Relaxed structures: In2GaAlP4

Biaxial strain was applied to In2GaAlP4 in the (100) plane. Positive strain is tensile. Indices refer to the conventional cell of the ordered crystal (Cm). On the hexagonal axes of the simpler crystal in which Al and Ga aren't told apart, (100) is of the type {0001}. The atoms and the rest of the lattice relaxed, so that the only stress is the imposed one.

In2GaAlP4 (Cm), relaxed in LDA (GPAW):
{"group": "Cm", "cell": {"a": 13.211, "b": 3.977, "c": 6.885, "beta": 100.03}, "sites": [["Al", "2a", 0.2496, 0, 0.7494], ["Ga", "2a", 0.2497, 0.5, 0.2501], ["In", "2a", 0.0009, 0, 0.0002], ["In", "2a", 0.0011, 0.5, 0.5007], ["P", "2a", 0.1944, 0, 0.0639], ["P", "2a", 0.1947, 0.5, 0.5657], ["P", "2a", 0.4293, 0, 0.8099], ["P", "2a", 0.4302, 0.5, 0.3102]]}

In2GaAlP4 (Cm), relaxed in r2SCAN+D4 (our DFT code):
{"group": "Cm", "cell": {"a": 13.329, "b": 4.004, "c": 6.933, "beta": 100.01}, "sites": [["Al", "2a", 0.2499, 0, 0.7495], ["Ga", "2a", 0.25, 0.5, 0.2502], ["In", "2a", 0.0011, 0.5, 0.5004], ["In", "2a", 0.0011, 0, 0.0005], ["P", "2a", 0.1951, 0, 0.0648], ["P", "2a", 0.1952, 0.5, 0.5652], ["P", "2a", 0.4287, 0, 0.8096], ["P", "2a", 0.4289, 0.5, 0.3097]]}

In2GaAlP4 (Cm), -1.2% biaxial strain in the (100) plane, relaxed in r2SCAN (our DFT code):
{"group": "Cm", "cell": {"a": 13.45, "b": 3.97, "c": 6.873, "beta": 99.83}, "sites": [["Al", "2a", 0.2505, 0, 0.7497], ["Ga", "2a", 0.2505, 0.5, 0.2503], ["In", "2a", 0.0019, 0.5, 0.5006], ["In", "2a", 0.002, 0, 0.0008], ["P", "2a", 0.1945, 0, 0.0646], ["P", "2a", 0.1945, 0.5, 0.565], ["P", "2a", 0.4279, 0, 0.8094], ["P", "2a", 0.4281, 0.5, 0.3094]]}

In2GaAlP4 (Cm), -1.2% biaxial strain in the (100) plane, relaxed in PBEsol (our DFT code):
{"group": "Cm", "cell": {"a": 13.401, "b": 3.957, "c": 6.851, "beta": 99.83}, "sites": [["Al", "2a", 0.2502, 0, 0.7497], ["Ga", "2a", 0.2504, 0.5, 0.2502], ["In", "2a", 0.002, 0.5, 0.5006], ["In", "2a", 0.0022, 0, 0.001], ["P", "2a", 0.1944, 0.5, 0.5645], ["P", "2a", 0.1944, 0, 0.065], ["P", "2a", 0.4282, 0.5, 0.3095], ["P", "2a", 0.4282, 0, 0.8095]]}

In2GaAlP4 (Cm), -1.2% biaxial strain in the (100) plane, relaxed in LDA (GPAW):
{"group": "Cm", "cell": {"a": 13.298, "b": 3.93, "c": 6.802, "beta": 99.85}, "sites": [["Al", "2a", 0.2503, 0, 0.7496], ["Ga", "2a", 0.2503, 0.5, 0.2502], ["In", "2a", 0.002, 0, 0.0006], ["In", "2a", 0.0021, 0.5, 0.501], ["P", "2a", 0.1937, 0, 0.0636], ["P", "2a", 0.194, 0.5, 0.5655], ["P", "2a", 0.4284, 0, 0.8096], ["P", "2a", 0.4293, 0.5, 0.3099]]}

In2GaAlP4 (Cm), -2.4% biaxial strain in the (100) plane, relaxed in r2SCAN (our DFT code):
{"group": "Cm", "cell": {"a": 13.531, "b": 3.922, "c": 6.79, "beta": 99.65}, "sites": [["Al", "2a", 0.2511, 0, 0.7499], ["Ga", "2a", 0.251, 0.5, 0.2505], ["In", "2a", 0.0029, 0.5, 0.5009], ["In", "2a", 0.0031, 0, 0.0012], ["P", "2a", 0.1939, 0.5, 0.5647], ["P", "2a", 0.1939, 0, 0.0645], ["P", "2a", 0.4271, 0, 0.8092], ["P", "2a", 0.4271, 0.5, 0.3091]]}

In2GaAlP4 (Cm), -2.4% biaxial strain in the (100) plane, relaxed in PBEsol (our DFT code):
{"group": "Cm", "cell": {"a": 13.488, "b": 3.909, "c": 6.768, "beta": 99.65}, "sites": [["Al", "2a", 0.2509, 0, 0.7499], ["Ga", "2a", 0.2509, 0.5, 0.2504], ["In", "2a", 0.003, 0.5, 0.5009], ["In", "2a", 0.0033, 0, 0.0014], ["P", "2a", 0.1937, 0.5, 0.5642], ["P", "2a", 0.1938, 0, 0.0648], ["P", "2a", 0.4272, 0.5, 0.3091], ["P", "2a", 0.4273, 0, 0.8093]]}

In2GaAlP4 (Cm), -2.4% biaxial strain in the (100) plane, relaxed in LDA (GPAW):
{"group": "Cm", "cell": {"a": 13.388, "b": 3.882, "c": 6.72, "beta": 99.66}, "sites": [["Al", "2a", 0.2509, 0, 0.7498], ["Ga", "2a", 0.2508, 0.5, 0.2504], ["In", "2a", 0.0031, 0, 0.0009], ["In", "2a", 0.0031, 0.5, 0.5013], ["P", "2a", 0.193, 0, 0.0633], ["P", "2a", 0.1932, 0.5, 0.5654], ["P", "2a", 0.4276, 0, 0.8093], ["P", "2a", 0.4283, 0.5, 0.3095]]}

In2GaAlP4 (Cm), -3.6% biaxial strain in the (100) plane, relaxed in r2SCAN (our DFT code):
{"group": "Cm", "cell": {"a": 13.615, "b": 3.873, "c": 6.706, "beta": 99.47}, "sites": [["Al", "2a", 0.2517, 0, 0.7501], ["Ga", "2a", 0.2515, 0.5, 0.2506], ["In", "2a", 0.0039, 0.5, 0.5012], ["In", "2a", 0.0041, 0, 0.0017], ["P", "2a", 0.1932, 0.5, 0.5644], ["P", "2a", 0.1933, 0, 0.0643], ["P", "2a", 0.4262, 0.5, 0.3088], ["P", "2a", 0.4262, 0, 0.8089]]}

In2GaAlP4 (Cm), -3.6% biaxial strain in the (100) plane, relaxed in PBEsol (our DFT code):
{"group": "Cm", "cell": {"a": 13.578, "b": 3.861, "c": 6.684, "beta": 99.46}, "sites": [["Al", "2a", 0.2516, 0, 0.7501], ["Ga", "2a", 0.2514, 0.5, 0.2505], ["In", "2a", 0.004, 0.5, 0.5012], ["In", "2a", 0.0044, 0, 0.0019], ["P", "2a", 0.1929, 0.5, 0.5639], ["P", "2a", 0.1931, 0, 0.0646], ["P", "2a", 0.4262, 0.5, 0.3088], ["P", "2a", 0.4264, 0, 0.809]]}

In2GaAlP4 (Cm), -3.6% biaxial strain in the (100) plane, relaxed in LDA (GPAW):
{"group": "Cm", "cell": {"a": 13.481, "b": 3.834, "c": 6.637, "beta": 99.48}, "sites": [["Al", "2a", 0.2516, 0, 0.75], ["Ga", "2a", 0.2514, 0.5, 0.2506], ["In", "2a", 0.0041, 0.5, 0.5016], ["In", "2a", 0.0042, 0, 0.0014], ["P", "2a", 0.1923, 0, 0.0629], ["P", "2a", 0.1924, 0.5, 0.5652], ["P", "2a", 0.4266, 0, 0.8091], ["P", "2a", 0.4274, 0.5, 0.3092]]}

In2GaAlP4 (Cm), -3.6% biaxial strain in the (100) plane, relaxed in r2SCAN+D4 (our DFT code):
{"group": "Cm", "cell": {"a": 13.577, "b": 3.86, "c": 6.683, "beta": 99.46}, "sites": [["Al", "2a", 0.2516, 0, 0.7501], ["Ga", "2a", 0.2515, 0.5, 0.2506], ["In", "2a", 0.004, 0.5, 0.5013], ["In", "2a", 0.0043, 0, 0.0017], ["P", "2a", 0.1931, 0.5, 0.5644], ["P", "2a", 0.1933, 0, 0.0643], ["P", "2a", 0.426, 0.5, 0.3087], ["P", "2a", 0.4261, 0, 0.8089]]}

In2GaAlP4 (Cm), -3.6% biaxial strain in the (100) plane, other dimensions held, relaxed in r2SCAN (our DFT code):
{"group": "Cm", "cell": {"a": 13.357, "b": 3.873, "c": 6.706, "beta": 99.65}, "sites": [["Al", "2a", 0.2508, 0, 0.7497], ["Ga", "2a", 0.2508, 0.5, 0.2502], ["In", "2a", 0.0033, 0.5, 0.5012], ["In", "2a", 0.0036, 0, 0.0016], ["P", "2a", 0.194, 0.5, 0.5644], ["P", "2a", 0.1941, 0, 0.0645], ["P", "2a", 0.4268, 0, 0.8092], ["P", "2a", 0.4268, 0.5, 0.3091]]}

In2GaAlP4 (Cm), -3.6% biaxial strain in the (100) plane, other dimensions held, relaxed in PBEsol (our DFT code):
{"group": "Cm", "cell": {"a": 13.302, "b": 3.861, "c": 6.684, "beta": 99.66}, "sites": [["Al", "2a", 0.2505, 0, 0.7497], ["Ga", "2a", 0.2506, 0.5, 0.2501], ["In", "2a", 0.0035, 0.5, 0.5012], ["In", "2a", 0.0037, 0, 0.0017], ["P", "2a", 0.1938, 0.5, 0.564], ["P", "2a", 0.194, 0, 0.0649], ["P", "2a", 0.4268, 0.5, 0.3091], ["P", "2a", 0.427, 0, 0.8093]]}

In2GaAlP4 (Cm), -3.6% biaxial strain in the (100) plane, other dimensions held, relaxed in LDA (GPAW):
{"group": "Cm", "cell": {"a": 13.197, "b": 3.834, "c": 6.637, "beta": 99.68}, "sites": [["Al", "2a", 0.2506, 0, 0.7495], ["Ga", "2a", 0.2506, 0.5, 0.2501], ["In", "2a", 0.0034, 0, 0.0011], ["In", "2a", 0.0035, 0.5, 0.5017], ["P", "2a", 0.1932, 0, 0.0631], ["P", "2a", 0.1934, 0.5, 0.5653], ["P", "2a", 0.4272, 0, 0.8094], ["P", "2a", 0.4282, 0.5, 0.3096]]}
